Relaxed structures: Bi3Sb3Se4Te5

In Bi3Sb3Se4Te5, every Bi atom was replaced by Ga or In. Each began in the structure of Bi3Sb3Se4Te5, and the atoms and the lattice relaxed within its symmetry.

Bi3Sb3Se4Te5 (Cm), relaxed in PBE+D3(BJ) (VASP):
{"group": "Cm", "cell": {"a": 19.799, "b": 4.217, "c": 13.888, "beta": 128.28}, "sites": [["Bi", "2a", 0.0338, 0.5, 0.8809], ["Bi", "2a", 0.1271, 0, 0.4597], ["Bi", "2a", 0.2047, 0, 0.1962], ["Sb", "2a", 0.3028, 0.5, 0.8047], ["Sb", "2a", 0.367, 0.5, 0.5275], ["Sb", "2a", 0.4683, 0, 0.1317], ["Se", "2a", 0.2194, 0.5, 0.0696], ["Se", "2a", 0.3836, 0, 0.4054], ["Se", "2a", 0.4479, 0.5, 0.2479], ["Se", "2a", 0.4988, 0.5, 0.0066], ["Te", "2a", 0.0549, 0, 0.7427], ["Te", "2a", 0.112, 0.5, 0.603], ["Te", "2a", 0.1683, 0.5, 0.3296], ["Te", "2a", 0.2787, 0, 0.933], ["Te", "2a", 0.3328, 0, 0.6614]]}

In3Sb3Se4Te5 (P1), held on the lattice of Bi3Sb3Se4Te5, relaxed in PBE+D3(BJ) (VASP):
15
Lattice="0.0039 -4.2148 0.0023 9.9017 -2.1165 0.0457 1.2588 -2.1144 10.9109" pbc="T T T"
Se 9.819 -2.11 0.048
Te 3.787 -2.106 0.738
In 8.231 -4.229 1.35
Sb 2.216 -4.216 2.189
Te 6.709 -2.123 2.74
Te 10.289 -4.224 3.711
Te 4.086 -4.223 4.476
Sb 8.447 -6.334 5.176
In 2.637 -2.115 5.884
Se 7.192 -4.226 6.582
Te 10.705 -6.324 7.318
Se 4.205 -6.321 8.19
In 8.906 -4.235 8.785
Sb 2.923 -4.223 9.515
Se 7.802 -6.344 10.103
